Relaxed structures: CdZnHg2STe3

Biaxial strain was applied to CdZnHg2STe3 in the (001) plane. Positive strain is tensile. Indices refer to the conventional cell of the ordered crystal (Amm2). The atoms and the rest of the lattice relaxed, so that the only stress is the imposed one.

CdZnHg2STe3 (Amm2), relaxed in vdW-DF2 (VASP):
{"group": "Amm2", "cell": {"a": 4.618, "b": 9.283, "c": 13.19}, "sites": [["Cd", "2a", 0, 0, 0.483], ["Hg", "4e", 0.5, 0.2401, 0.2569], ["S", "2b", 0.5, 0, 0.3777], ["Te", "2b", 0.5, 0, 0.8874], ["Te", "4d", 0, 0.244, 0.1173], ["Zn", "2a", 0, 0, 0.0034]]}

CdZnHg2STe3 (Amm2), relaxed in rev-vdW-DF2 (CP2K):
{"group": "Amm2", "cell": {"a": 4.488, "b": 9.007, "c": 12.758}, "sites": [["Cd", "2a", 0, 0, 0.4832], ["Hg", "4e", 0.5, 0.2377, 0.2576], ["S", "2b", 0.5, 0, 0.3765], ["Te", "2b", 0.5, 0, 0.8859], ["Te", "4d", 0, 0.2438, 0.1184], ["Zn", "2a", 0, 0, 0.0022]]}

CdZnHg2STe3 (Amm2), -0.8% biaxial strain in the (001) plane, relaxed in r2SCAN (our DFT code):
{"group": "Amm2", "cell": {"a": 4.406, "b": 8.825, "c": 12.715}, "sites": [["Cd", "2a", 0, 0, 0.4822], ["Hg", "4e", 0.5, 0.2406, 0.2569], ["S", "2b", 0.5, 0, 0.3755], ["Te", "2b", 0.5, 0, 0.8872], ["Te", "4d", 0, 0.2447, 0.1189], ["Zn", "2a", 0, 0, 0.0035]]}

CdZnHg2STe3 (Amm2), -0.8% biaxial strain in the (001) plane, relaxed in PBEsol (our DFT code):
{"group": "Amm2", "cell": {"a": 4.362, "b": 8.752, "c": 12.609}, "sites": [["Cd", "2a", 0, 0, 0.4826], ["Hg", "4e", 0.5, 0.2397, 0.2573], ["S", "2b", 0.5, 0, 0.3754], ["Te", "2b", 0.5, 0, 0.8866], ["Te", "4d", 0, 0.245, 0.1189], ["Zn", "2a", 0, 0, 0.0032]]}

CdZnHg2STe3 (Amm2), -0.8% biaxial strain in the (001) plane, relaxed in HSE06 (VASP):
{"group": "Amm2", "cell": {"a": 4.412, "b": 8.834, "c": 12.727}, "sites": [["Cd", "2a", 0, 0, 0.4829], ["Hg", "4e", 0.5, 0.2402, 0.2566], ["S", "2b", 0.5, 0, 0.3751], ["Te", "2b", 0.5, 0, 0.886], ["Te", "4d", 0, 0.2449, 0.1198], ["Zn", "2a", 0, 0, 0.0031]]}

CdZnHg2STe3 (Amm2), -1.6% biaxial strain in the (001) plane, relaxed in r2SCAN (our DFT code):
{"group": "Amm2", "cell": {"a": 4.371, "b": 8.754, "c": 12.848}, "sites": [["Cd", "2a", 0, 0, 0.4817], ["Hg", "4e", 0.5, 0.2413, 0.2568], ["S", "2b", 0.5, 0, 0.3749], ["Te", "2b", 0.5, 0, 0.8877], ["Te", "4d", 0, 0.2455, 0.1189], ["Zn", "2a", 0, 0, 0.0041]]}

CdZnHg2STe3 (Amm2), -1.6% biaxial strain in the (001) plane, relaxed in PBEsol (our DFT code):
{"group": "Amm2", "cell": {"a": 4.327, "b": 8.681, "c": 12.741}, "sites": [["Cd", "2a", 0, 0, 0.4821], ["Hg", "4e", 0.5, 0.2404, 0.2572], ["S", "2b", 0.5, 0, 0.3748], ["Te", "2b", 0.5, 0, 0.8871], ["Te", "4d", 0, 0.2457, 0.1189], ["Zn", "2a", 0, 0, 0.0038]]}

CdZnHg2STe3 (Amm2), -1.6% biaxial strain in the (001) plane, relaxed in HSE06 (VASP):
{"group": "Amm2", "cell": {"a": 4.377, "b": 8.762, "c": 12.854}, "sites": [["Cd", "2a", 0, 0, 0.4825], ["Hg", "4e", 0.5, 0.2409, 0.2565], ["S", "2b", 0.5, 0, 0.3746], ["Te", "2b", 0.5, 0, 0.8865], ["Te", "4d", 0, 0.2456, 0.1199], ["Zn", "2a", 0, 0, 0.0037]]}

CdZnHg2STe3 (Amm2), -2.4% biaxial strain in the (001) plane, relaxed in r2SCAN (our DFT code):
{"group": "Amm2", "cell": {"a": 4.335, "b": 8.683, "c": 12.978}, "sites": [["Cd", "2a", 0, 0, 0.4813], ["Hg", "4e", 0.5, 0.2419, 0.2568], ["S", "2b", 0.5, 0, 0.3744], ["Te", "2b", 0.5, 0, 0.8882], ["Te", "4d", 0, 0.2462, 0.119], ["Zn", "2a", 0, 0, 0.0046]]}

CdZnHg2STe3 (Amm2), -2.4% biaxial strain in the (001) plane, relaxed in PBEsol (our DFT code):
{"group": "Amm2", "cell": {"a": 4.292, "b": 8.611, "c": 12.872}, "sites": [["Cd", "2a", 0, 0, 0.4816], ["Hg", "4e", 0.5, 0.2411, 0.2571], ["S", "2b", 0.5, 0, 0.3742], ["Te", "2b", 0.5, 0, 0.8876], ["Te", "4d", 0, 0.2466, 0.1189], ["Zn", "2a", 0, 0, 0.0045]]}

CdZnHg2STe3 (Amm2), -2.4% biaxial strain in the (001) plane, relaxed in vdW-DF2 (VASP):
{"group": "Amm2", "cell": {"a": 4.508, "b": 9.06, "c": 13.595}, "sites": [["Cd", "2a", 0, 0, 0.4815], ["Hg", "4e", 0.5, 0.2423, 0.2567], ["S", "2b", 0.5, 0, 0.376], ["Te", "2b", 0.5, 0, 0.8889], ["Te", "4d", 0, 0.2463, 0.1175], ["Zn", "2a", 0, 0, 0.0052]]}

CdZnHg2STe3 (Amm2), -2.4% biaxial strain in the (001) plane, relaxed in HSE06 (VASP):
{"group": "Amm2", "cell": {"a": 4.341, "b": 8.691, "c": 12.981}, "sites": [["Cd", "2a", 0, 0, 0.4822], ["Hg", "4e", 0.5, 0.2414, 0.2565], ["S", "2b", 0.5, 0, 0.3742], ["Te", "2b", 0.5, 0, 0.8869], ["Te", "4d", 0, 0.2462, 0.1198], ["Zn", "2a", 0, 0, 0.0041]]}

CdZnHg2STe3 (Amm2), -2.4% biaxial strain in the (001) plane, relaxed in rev-vdW-DF2 (CP2K):
{"group": "Amm2", "cell": {"a": 4.38, "b": 8.791, "c": 13.158}, "sites": [["Cd", "2a", 0, 0, 0.4851], ["Hg", "4e", 0.5, 0.2364, 0.2575], ["S", "2b", 0.5, 0, 0.3775], ["Te", "2b", 0.5, 0, 0.8851], ["Te", "4d", 0, 0.2432, 0.1186], ["Zn", "2a", 0, 0, 0.0003]]}

CdZnHg2STe3 (Amm2), -2.4% biaxial strain in the (001) plane, other dimensions held, relaxed in r2SCAN (our DFT code):
{"group": "Amm2", "cell": {"a": 4.335, "b": 8.683, "c": 12.582}, "sites": [["Cd", "2a", 0, 0, 0.481], ["Hg", "4e", 0.5, 0.2418, 0.2571], ["S", "2b", 0.5, 0, 0.3746], ["Te", "2b", 0.5, 0, 0.8882], ["Te", "4d", 0, 0.2462, 0.1188], ["Zn", "2a", 0, 0, 0.0044]]}

CdZnHg2STe3 (Amm2), -2.4% biaxial strain in the (001) plane, other dimensions held, relaxed in PBEsol (our DFT code):
{"group": "Amm2", "cell": {"a": 4.292, "b": 8.611, "c": 12.475}, "sites": [["Cd", "2a", 0, 0, 0.4813], ["Hg", "4e", 0.5, 0.2409, 0.2575], ["S", "2b", 0.5, 0, 0.3746], ["Te", "2b", 0.5, 0, 0.8877], ["Te", "4d", 0, 0.2466, 0.1187], ["Zn", "2a", 0, 0, 0.0042]]}

CdZnHg2STe3 (Amm2), -2.4% biaxial strain in the (001) plane, other dimensions held, relaxed in HSE06 (VASP):
{"group": "Amm2", "cell": {"a": 4.341, "b": 8.691, "c": 12.598}, "sites": [["Cd", "2a", 0, 0, 0.4822], ["Hg", "4e", 0.5, 0.241, 0.2568], ["S", "2b", 0.5, 0, 0.3747], ["Te", "2b", 0.5, 0, 0.8868], ["Te", "4d", 0, 0.2459, 0.1196], ["Zn", "2a", 0, 0, 0.0036]]}
